Monoclinic Ga3Al3Bi2N4 from first principles

Ga3Al3Bi2N4 was derived from GaAlN2 (P3m1; itself made from GaN by substitution) by replacing 33.3% of the N by As in an ordered pattern, then replacing As by Bi.

Method
Structure relaxed by PBEsol in the program VASP. Relaxed separately: the machine-learned potential PET-OMat-S.

Computing times, on virtual CPUs of a shared server
Method | k-points | One run
PBEsol (VASP) | 6×6×6 | 3.1 min on 4 CPUs
PET-OMat-S | n/a | under 1 s on 1 CPU
One run is the wall time to compute the 12-atom cell from scratch, at fixed geometry with those k-points, plus any analysis of its bands, orbitals and charges, which differs between methods.

The density of states is a broadened average over interpolated bands, and can be 20% or more from the value at the Fermi level itself.

Structure
{"space_group": "Cm (No. 8)", "abc_angstrom": [6.049, 11.244, 5.474], "angles": [90, 90.13, 90], "sites": [["Bi", "2a", 0.0022, 0, 0.8819], ["N", "4b", 0.4735, 0.1927, 0.8771], ["N", "4b", 0.1918, 0.1843, 0.3925], ["Bi", "2a", 0.6673, 0, 0.381], ["Al", "2a", 0.1731, 0, 0.4029], ["Al", "4b", 0.4739, 0.2148, 0.5353], ["Ga", "4b", 0.19, 0.209, 0.0369], ["Ga", "2a", 0.4991, 0, 0.9006]]}

Properties
Property | PBEsol | PET-OMat-S
Formation energy (eV/atom) | −0.381 | −0.298
Volume per atom (Å³) | 15.51 | 16.19
Bulk modulus (GPa) | n/a | 90
Density of states within 0.4 eV of E_F (states/eV per atom) | 0.10 | n/a

It has no band gap in PBEsol.

Stability
At 0 K, PET-OMat-S finds no imaginary vibration in a supercell of 24 atoms.